Computed properties of Ni8Pd2Al5Ga (I4/mmm)

This crystal was modelled from Ni4AuAl3 (P4/mmm) by replacing Au by Pd, then replacing 16.7% of the Al by Ga in an ordered pattern.

How was it computed?
We optimised the atoms and lattice with plane-wave r2SCAN in VASP, keeping the symmetry. For comparison we relaxed it with the machine-learned potential PET-OMat-S.

Computing times, on virtual CPUs of a shared Intel Xeon server
Method | k-points | One run
r2SCAN (VASP) | 6×6×6 | 3.4 min on 8 CPUs
PET-OMat-S | n/a | 1.1 s on 1 CPU
One run is the wall time to compute the 16-atom cell from scratch, at fixed geometry with those k-points, plus any analysis of its bands, orbitals and charges, which differs between methods.

The properties listed below are for a state with no moment on Ni. The density of states is a broadened average over interpolated bands, and can be 20% or more from the value at the Fermi level itself.

Where are the atoms?
The crystal is tetragonal (I4/mmm). Its primitive cell in POSCAR format:
Ni8Pd2Al5Ga
1.0
-3.8326 3.8326 0
-3.8326 -3.8326 0
3.8326 0 6.5162
Ga Al Ni Pd
1 5 8 2
Direct
0.25 0.25 0.5
0.75 0.75 0.5
0 0.5 0
0.5 0 0
0.25 0.75 0.5
0.75 0.25 0.5
0.3838 0.8848 0.2686
0.8848 0.3838 0.2686
0.6152 0.1162 0.7314
0.1162 0.6152 0.7314
0.8848 0.8848 0.2686
0.3838 0.3838 0.2686
0.1162 0.1162 0.7314
0.6152 0.6152 0.7314
0.9987 0.9987 0.9975
0.5013 0.5013 0.0025

What does the calculation predict?
Formation energy (eV/atom): r2SCAN gives −0.549, PET-OMat-S gives −0.540
Volume per atom (Å³): r2SCAN gives 11.96, PET-OMat-S gives 12.27
Bulk modulus (GPa): PET-OMat-S gives 166
Density of states within 0.4 eV of E_F (states/eV per atom): r2SCAN gives 0.40

It has no band gap in r2SCAN, and the states at the Fermi level are mainly Ni d.

What is known of its stability?
At 0 K, PET-OMat-S finds no imaginary vibration in a supercell of 64 atoms. Its r2SCAN energy of mixing from Ni4PdAl3 and Ni4PdGa3 in the P4/mmm structure is −5 meV/atom.